Relaxed structures: CoRhAl

In CoRhAl, every Co atom was replaced by Cu, Ru or Ir. Each began in the structure of CoRhAl, and the atoms and the lattice relaxed within its symmetry.

RuRhAl (P3m1), held on the lattice of CoRhAl, relaxed in PBEsol (Quantum ESPRESSO):
{"group": "P3m1", "cell": {"a": 2.691, "c": 6.002}, "sites": [["Al", "1a", 0, 0, 0.6684], ["Rh", "1b", "1/3", "2/3", 0.9925], ["Ru", "1c", "2/3", "1/3", 0.3392]]}
